Computed properties of CsRb3F2Br2 (I4/mmm)

CsRb3F2Br2 was built from Cs2ClBr (P4/mmm; itself made from CsCl by substitution) by replacing 75% of the Cs by Rb in an ordered pattern, then replacing Cl by F.

How was it computed?
VASP relaxed the cell in PBE, with PBE PAW potentials (F, Br, Rb_sv, Cs_sv), a 520 eV cutoff, Gaussian smearing of 0.02 eV. That geometry also served for the hybrid HSE06@PBE (GPAW). A copy was also relaxed with the machine-learned potential SevenNet-0.

Computing times, on virtual CPUs of a shared server
Method | k-points | One run
PBE (VASP) | 4×4×4 | not given
rSCAN (GPAW) | 4×4×4 | 8.3 min on 2 CPUs
HSE06@PBE (GPAW) | 2×2×2 | 81 s on 2 CPUs
SevenNet-0 | n/a | under 1 s on 1 CPU
One run is the wall time to compute the 8-atom cell from scratch, at fixed geometry with those k-points, plus any analysis of its bands, orbitals and charges, which differs between methods.

A machine-learned potential finds that this structure, once disturbed, distorts and gains at least 60 meV per atom. The formation energy's elemental references include the Br2 molecule.

Where are the atoms?
data_CsRb3F2Br2
_symmetry_space_group_name_H-M 'I4/mmm'
_symmetry_Int_Tables_number 139
_cell_length_a 6.583
_cell_length_b 6.583
_cell_length_c 13.605
_cell_angle_alpha 90
_cell_angle_beta 90
_cell_angle_gamma 90
loop_
_atom_site_label
_atom_site_fract_x
_atom_site_fract_y
_atom_site_fract_z
F1 0 0.5 0
Br1 0 0 0.2576
Rb1 0 0.5 0.25
Rb2 0 0 0.5
Cs1 0 0 0

What is known of its stability?
At 0 K, PBE finds it unstable, with imaginary vibration at the zone centre (down to 81i cm⁻¹).

What does the calculation predict?
Method | Band gap (eV) | Formation energy (eV/atom) | Volume per atom (Å³) | Harmonic-mean electron mass (m_e)
PBE | 4.14 | −2.128 | 36.84 | 0.440
HSE06@PBE | 5.80 | n/a | n/a | n/a
SevenNet-0 | n/a | −2.130 | 35.69 | n/a

In PBE the gap is direct; the valence edge is mainly F p; the conduction edge is mainly Rb s and Br s. LDA in the program GPAW disagrees on the volume per atom, giving 31.75 Å³. Local-orbital LDA in the program SIESTA disagrees on the volume per atom, giving 31.92 Å³.